Relaxed structures: CdS

Biaxial strain was applied to CdS in the (11-20) plane. Positive strain is tensile. The atoms and the rest of the lattice relaxed, so that the only stress is the imposed one.

CdS (P63/mmc), relaxed in PBE (ABINIT):
{"group": "P6_3/mmc", "cell": {"a": 3.877, "c": 6.477}, "sites": [["Cd", "2a", 0, 0, 0], ["S", "2c", "1/3", "2/3", 0.25]]}

CdS (P63/mmc), relaxed in PBEsol+D3 (SIESTA):
{"group": "P6_3/mmc", "cell": {"a": 3.787, "c": 6.361}, "sites": [["Cd", "2a", 0, 0, 0], ["S", "2c", "1/3", "2/3", 0.25]]}

CdS (P63/mmc), +1% biaxial strain in the (11-20) plane, relaxed in PBE (ABINIT):
{"group": "Cmcm", "cell": {"a": 3.836, "b": 6.786, "c": 6.537}, "sites": [["Cd", "4a", 0, 0, 0], ["S", "4c", 0, 0.3342, 0.75]]}

CdS (P63/mmc), +1% biaxial strain in the (11-20) plane, relaxed in PBEsol+D3 (SIESTA):
{"group": "Cmcm", "cell": {"a": 3.745, "b": 6.624, "c": 6.425}, "sites": [["Cd", "4a", 0, 0, 0], ["S", "4c", 0, 0.3326, 0.75]]}

CdS (P63/mmc), +2% biaxial strain in the (11-20) plane, relaxed in PBE (ABINIT):
{"group": "Cmcm", "cell": {"a": 3.798, "b": 6.853, "c": 6.602}, "sites": [["Cd", "4a", 0, 0, 0], ["S", "4c", 0, 0.3354, 0.75]]}

CdS (P63/mmc), +2% biaxial strain in the (11-20) plane, relaxed in PBEsol+D3 (SIESTA):
{"group": "Cmcm", "cell": {"a": 3.707, "b": 6.69, "c": 6.489}, "sites": [["Cd", "4a", 0, 0, 0], ["S", "4c", 0, 0.3323, 0.75]]}

CdS (P63/mmc), +3% biaxial strain in the (11-20) plane, relaxed in PBE (ABINIT):
{"group": "Cmcm", "cell": {"a": 3.764, "b": 6.92, "c": 6.667}, "sites": [["Cd", "4a", 0, 0, 0], ["S", "4c", 0, 0.3371, 0.75]]}

CdS (P63/mmc), +3% biaxial strain in the (11-20) plane, relaxed in PBEsol+D3 (SIESTA):
{"group": "Cmcm", "cell": {"a": 3.671, "b": 6.756, "c": 6.552}, "sites": [["Cd", "4a", 0, 0, 0], ["S", "4c", 0, 0.3323, 0.75]]}

CdS (P63/mmc), +3% biaxial strain in the (11-20) plane, other dimensions held, relaxed in PBE (ABINIT):
{"group": "Cmcm", "cell": {"a": 3.879, "b": 6.92, "c": 6.667}, "sites": [["Cd", "4a", 0, 0, 0], ["S", "4c", 0, 0.3368, 0.75]]}

CdS (P63/mmc), +3% biaxial strain in the (11-20) plane, other dimensions held, relaxed in PBEsol+D3 (SIESTA):
{"group": "Cmcm", "cell": {"a": 3.787, "b": 6.756, "c": 6.552}, "sites": [["Cd", "4a", 0, 0, 0], ["S", "4c", 0, 0.3337, 0.75]]}
